Computed properties of ZrVHg (I4mm)

This crystal was modelled from ScVHg (I4mm; itself made from Hf2Zn by substitution) by replacing Sc by Zr.

How was it computed?
We optimised the atoms and lattice with plane-wave PBEsol in VASP, keeping the symmetry. For comparison we relaxed it with the machine-learned potential PET-OMat-S.

Computing times, on virtual CPUs of a shared server
Method | k-points | One run
PBEsol (VASP) | 13×13×13 | 1.8 min on 1 CPU
PET-OMat-S | n/a | under 1 s on 1 CPU
One run is the wall time to compute the 3-atom cell from scratch, at fixed geometry with those k-points, plus any analysis of its bands, orbitals and charges, which differs between methods.

A machine-learned potential finds that this structure, once disturbed, distorts and gains at least 32 meV per atom. The density of states is a broadened average over interpolated bands, and can be 20% or more from the value at the Fermi level itself. The Fermi velocity is from interpolated bands, which at times puts it 10 to 20% too low.

Where are the atoms?
{"space_group": "I4mm (No. 107)", "abc_angstrom": [2.913, 2.913, 12.921], "angles": [90, 90, 90], "sites": [["Zr", "2a", 0, 0, 0.6751], ["V", "2a", 0, 0, 0.3338], ["Hg", "2a", 0, 0, 0.9911]]}

What is known of its stability?
At 0 K, PET-OMat-S finds almost no stiffness against one strain. In PBEsol it is unstable against its elements.

What does the calculation predict?
Formation energy (eV/atom): PBEsol gives 0.100, PET-OMat-S gives 0.169
Volume per atom (Å³): PBEsol gives 18.27, PET-OMat-S gives 19.12
Density of states at E_F (states/eV per atom): PBEsol gives 1.06
Mean Fermi velocity (10⁵ m/s): PBEsol gives 2.8

It has no band gap in PBEsol, and the states at the Fermi level are mainly V d and Zr d.